Tetragonal V2Rh3 from first principles

V2Rh3 was modelled from V2Pd3 (I4/mmm) by replacing Pd by Rh.

Method
VASP relaxed the cell in r2SCAN, with PBE PAW potentials (V_sv, Rh_pv), a 500 eV cutoff, Gaussian smearing of 0.1 eV. That geometry also served for RPA@r2SCAN (VASP). A copy was also relaxed with the machine-learned potential MACE-MPA-0.

Computing times, on virtual CPUs of a shared Intel Xeon server
Method | k-points | One run
r2SCAN (VASP) | 14×14×14 | 3.2 min on 6 CPUs
MS0 (VASP) | 14×14×14 | 5.5 min on 4 CPUs
rSCAN (VASP) | 14×14×14 | 8.6 min on 1 CPU
RPA@r2SCAN (VASP) | n/a | 1.9 h on 16 CPUs
MACE-MPA-0 | n/a | under 1 s on 1 CPU
One run is the wall time to compute the 5-atom cell from scratch, at fixed geometry with those k-points, plus any analysis of its bands, orbitals and charges, which differs between methods. The RPA's time for a cell covers about twenty starts of its program, on the primitive cell and several k-meshes, which count as one run.

The RPA's numerical error is about 5 meV per atom in a crystal with a clear gap and 15 in one without, or at times three times that, so it doesn't resolve smaller differences. The density of states is a broadened average over interpolated bands, and can be 20% or more from the value at the Fermi level itself.

Structure
data_V2Rh3
_symmetry_space_group_name_H-M 'I4/mmm'
_symmetry_Int_Tables_number 139
_cell_length_a 2.742
_cell_length_b 2.742
_cell_length_c 18.055
_cell_angle_alpha 90
_cell_angle_beta 90
_cell_angle_gamma 90
loop_
_atom_site_label
_atom_site_fract_x
_atom_site_fract_y
_atom_site_fract_z
V1 0 0 0.3997
Rh1 0 0 0
Rh2 0 0 0.1933

Properties
Property | Method and value
Formation energy (eV/atom) | r2SCAN gives −0.356, RPA@r2SCAN gives −0.333, MACE-MPA-0 gives −0.351
Volume per atom (Å³) | r2SCAN gives 13.57, MACE-MPA-0 gives 13.76
Bulk modulus (GPa) | MACE-MPA-0 gives 208
Density of states at E_F (states/eV per atom) | r2SCAN gives 1.18

It has no band gap in r2SCAN, and the states at the Fermi level are mainly V d and Rh d.

Stability
At 0 K, MACE-MPA-0 finds no imaginary vibration in a supercell of 80 atoms.